Relaxed structures: Nb2CN

In Nb2CN, every Nb atom was replaced by Ti, Zr or Hf. Each began in the structure of Nb2CN, and the atoms and the lattice relaxed within its symmetry.

Nb2CN (P63/mmc), relaxed in BEEF-vdW (VASP):
{"group": "P6_3/mmc", "cell": {"a": 3.123, "c": 10.69}, "sites": [["C", "2d", "1/3", "2/3", 0.75], ["N", "2a", 0, 0, 0], ["Nb", "4f", "1/3", "2/3", 0.1184]]}

Ti2CN (P63/mmc), relaxed in r2SCAN (our DFT code):
{"group": "P6_3/mmc", "cell": {"a": 3.016, "c": 10.2}, "sites": [["C", "2d", "1/3", "2/3", 0.75], ["N", "2a", 0, 0, 0], ["Ti", "4f", "1/3", "2/3", 0.1197]]}

Ti2CN (P63/mmc), relaxed in PBEsol (our DFT code):
{"group": "P6_3/mmc", "cell": {"a": 2.989, "c": 10.168}, "sites": [["C", "2d", "1/3", "2/3", 0.75], ["N", "2a", 0, 0, 0], ["Ti", "4f", "1/3", "2/3", 0.1188]]}

Ti2CN (P63/mmc), relaxed in BEEF-vdW (VASP):
{"group": "P6_3/mmc", "cell": {"a": 3.025, "c": 10.261}, "sites": [["C", "2d", "1/3", "2/3", 0.75], ["N", "2a", 0, 0, 0], ["Ti", "4f", "1/3", "2/3", 0.1194]]}

Zr2CN (P63/mmc), relaxed in r2SCAN (our DFT code):
{"group": "P6_3/mmc", "cell": {"a": 3.28, "c": 11.093}, "sites": [["C", "2d", "1/3", "2/3", 0.75], ["N", "2a", 0, 0, 0], ["Zr", "4f", "1/3", "2/3", 0.1201]]}

Zr2CN (P63/mmc), relaxed in PBEsol (our DFT code):
{"group": "P6_3/mmc", "cell": {"a": 3.249, "c": 11.039}, "sites": [["C", "2d", "1/3", "2/3", 0.75], ["N", "2a", 0, 0, 0], ["Zr", "4f", "1/3", "2/3", 0.1193]]}

Zr2CN (P63/mmc), relaxed in BEEF-vdW (VASP):
{"group": "P6_3/mmc", "cell": {"a": 3.284, "c": 11.144}, "sites": [["C", "2d", "1/3", "2/3", 0.75], ["N", "2a", 0, 0, 0], ["Zr", "4f", "1/3", "2/3", 0.1199]]}

Hf2CN (P63/mmc), relaxed in r2SCAN (our DFT code):
{"group": "P6_3/mmc", "cell": {"a": 3.236, "c": 10.926}, "sites": [["C", "2d", "1/3", "2/3", 0.75], ["Hf", "4f", "1/3", "2/3", 0.1205], ["N", "2a", 0, 0, 0]]}

Hf2CN (P63/mmc), relaxed in PBEsol (our DFT code):
{"group": "P6_3/mmc", "cell": {"a": 3.212, "c": 10.893}, "sites": [["C", "2d", "1/3", "2/3", 0.75], ["Hf", "4f", "1/3", "2/3", 0.1198], ["N", "2a", 0, 0, 0]]}

Hf2CN (P63/mmc), relaxed in BEEF-vdW (VASP):
{"group": "P6_3/mmc", "cell": {"a": 3.241, "c": 10.976}, "sites": [["C", "2d", "1/3", "2/3", 0.75], ["Hf", "4f", "1/3", "2/3", 0.1204], ["N", "2a", 0, 0, 0]]}

Zr2CN (P63/mmc), held on the lattice of Nb2CN, relaxed in r2SCAN (our DFT code):
{"group": "P6_3/mmc", "cell": {"a": 3.122, "c": 10.624}, "sites": [["C", "2d", "1/3", "2/3", 0.75], ["N", "2a", 0, 0, 0], ["Zr", "4f", "1/3", "2/3", 0.1198]]}

Zr2CN (P63/mmc), held on the lattice of Nb2CN, relaxed in PBEsol (our DFT code):
{"group": "P6_3/mmc", "cell": {"a": 3.099, "c": 10.562}, "sites": [["C", "2d", "1/3", "2/3", 0.75], ["N", "2a", 0, 0, 0], ["Zr", "4f", "1/3", "2/3", 0.1191]]}

Zr2CN (P63/mmc), held on the lattice of Nb2CN, relaxed in BEEF-vdW (VASP):
{"group": "P6_3/mmc", "cell": {"a": 3.123, "c": 10.69}, "sites": [["C", "2d", "1/3", "2/3", 0.75], ["N", "2a", 0, 0, 0], ["Zr", "4f", "1/3", "2/3", 0.1196]]}
